Relaxed structures: MgRh2

In MgRh2, every Mg atom was replaced by Ca, Zn or Cd. Each began in the structure of MgRh2, and the atoms and the lattice relaxed within its symmetry.

MgRh2 (Fd-3m), relaxed in LDA (VASP):
{"group": "Fd-3m", "origin": 2, "cell": {"a": 7.153}, "sites": [["Mg", "8a", 0.125, 0.125, 0.125], ["Rh", "16d", 0, 0, 0.5]]}

MgRh2 (Fd-3m), relaxed in OFR2 (VASP):
{"group": "Fd-3m", "origin": 2, "cell": {"a": 7.207}, "sites": [["Mg", "8a", 0.125, 0.125, 0.125], ["Rh", "16d", 0, 0, 0.5]]}

MgRh2 (Fd-3m), relaxed in HSEsol (our DFT code):
{"group": "Fd-3m", "origin": 2, "cell": {"a": 7.162}, "sites": [["Mg", "8a", 0.125, 0.125, 0.125], ["Rh", "16d", 0, 0, 0.5]]}

CaRh2 (Fd-3m), relaxed in OFR2 (VASP):
{"group": "Fd-3m", "origin": 2, "cell": {"a": 7.465}, "sites": [["Ca", "8a", 0.125, 0.125, 0.125], ["Rh", "16d", 0, 0, 0.5]]}

CaRh2 (Fd-3m), relaxed in HSE06 (our DFT code):
{"group": "Fd-3m", "origin": 2, "cell": {"a": 7.492}, "sites": [["Ca", "8a", 0.125, 0.125, 0.125], ["Rh", "16d", 0, 0, 0.5]]}

CaRh2 (Fd-3m), relaxed in HSEsol (our DFT code):
{"group": "Fd-3m", "origin": 2, "cell": {"a": 7.419}, "sites": [["Ca", "8a", 0.125, 0.125, 0.125], ["Rh", "16d", 0, 0, 0.5]]}

ZnRh2 (Fd-3m), unstable to distortion according to a learned potential, relaxed in PBEsol (our DFT code):
{"group": "Fd-3m", "origin": 2, "cell": {"a": 7.097}, "sites": [["Rh", "16d", 0, 0, 0.5], ["Zn", "8a", 0.125, 0.125, 0.125]]}

ZnRh2 (Fd-3m), unstable to distortion according to a learned potential, relaxed in LDA (VASP):
{"group": "Fd-3m", "origin": 2, "cell": {"a": 7.04}, "sites": [["Rh", "16d", 0, 0, 0.5], ["Zn", "8a", 0.125, 0.125, 0.125]]}

ZnRh2 (Fd-3m), unstable to distortion according to a learned potential, relaxed in OFR2 (VASP):
{"group": "Fd-3m", "origin": 2, "cell": {"a": 7.105}, "sites": [["Rh", "16d", 0, 0, 0.5], ["Zn", "8a", 0.125, 0.125, 0.125]]}

ZnRh2 (Fd-3m), unstable to distortion according to a learned potential, relaxed in HSE06 (our DFT code):
{"group": "Fd-3m", "origin": 2, "cell": {"a": 7.116}, "sites": [["Rh", "16d", 0, 0, 0.5], ["Zn", "8a", 0.125, 0.125, 0.125]]}

ZnRh2 (Fd-3m), unstable to distortion according to a learned potential, relaxed in HSEsol (our DFT code):
{"group": "Fd-3m", "origin": 2, "cell": {"a": 7.053}, "sites": [["Rh", "16d", 0, 0, 0.5], ["Zn", "8a", 0.125, 0.125, 0.125]]}

CdRh2 (Fd-3m), unstable to distortion according to a learned potential, relaxed in r2SCAN (our DFT code):
{"group": "Fd-3m", "origin": 2, "cell": {"a": 7.298}, "sites": [["Cd", "8a", 0.125, 0.125, 0.125], ["Rh", "16d", 0, 0, 0.5]]}

CdRh2 (Fd-3m), unstable to distortion according to a learned potential, relaxed in PBEsol (our DFT code):
{"group": "Fd-3m", "origin": 2, "cell": {"a": 7.255}, "sites": [["Cd", "8a", 0.125, 0.125, 0.125], ["Rh", "16d", 0, 0, 0.5]]}

CdRh2 (Fd-3m), unstable to distortion according to a learned potential, relaxed in LDA (VASP):
{"group": "Fd-3m", "origin": 2, "cell": {"a": 7.201}, "sites": [["Cd", "8a", 0.125, 0.125, 0.125], ["Rh", "16d", 0, 0, 0.5]]}

CdRh2 (Fd-3m), unstable to distortion according to a learned potential, relaxed in OFR2 (VASP):
{"group": "Fd-3m", "origin": 2, "cell": {"a": 7.268}, "sites": [["Cd", "8a", 0.125, 0.125, 0.125], ["Rh", "16d", 0, 0, 0.5]]}

CdRh2 (Fd-3m), unstable to distortion according to a learned potential, relaxed in HSE06 (our DFT code):
{"group": "Fd-3m", "origin": 2, "cell": {"a": 7.279}, "sites": [["Cd", "8a", 0.125, 0.125, 0.125], ["Rh", "16d", 0, 0, 0.5]]}

CdRh2 (Fd-3m), unstable to distortion according to a learned potential, relaxed in HSEsol (our DFT code):
{"group": "Fd-3m", "origin": 2, "cell": {"a": 7.209}, "sites": [["Cd", "8a", 0.125, 0.125, 0.125], ["Rh", "16d", 0, 0, 0.5]]}

ZnRh2 (Fd-3m), held on the lattice of MgRh2, spin-polarized, relaxed in r2SCAN (our DFT code):
{"group": "Fd-3m", "origin": 2, "cell": {"a": 7.238}, "sites": [["Rh", "16d", 0, 0, 0.5], ["Zn", "8a", 0.125, 0.125, 0.125]]}

ZnRh2 (Fd-3m), held on the lattice of MgRh2, spin-polarized, relaxed in PBEsol (our DFT code):
{"group": "Fd-3m", "origin": 2, "cell": {"a": 7.213}, "sites": [["Rh", "16d", 0, 0, 0.5], ["Zn", "8a", 0.125, 0.125, 0.125]]}

ZnRh2 (Fd-3m), held on the lattice of MgRh2, spin-polarized, relaxed in LDA (VASP):
{"group": "Fd-3m", "origin": 2, "cell": {"a": 7.153}, "sites": [["Rh", "16d", 0, 0, 0.5], ["Zn", "8a", 0.125, 0.125, 0.125]]}

ZnRh2 (Fd-3m), held on the lattice of MgRh2, spin-polarized, relaxed in OFR2 (VASP):
{"group": "Fd-3m", "origin": 2, "cell": {"a": 7.207}, "sites": [["Rh", "16d", 0, 0, 0.5], ["Zn", "8a", 0.125, 0.125, 0.125]]}
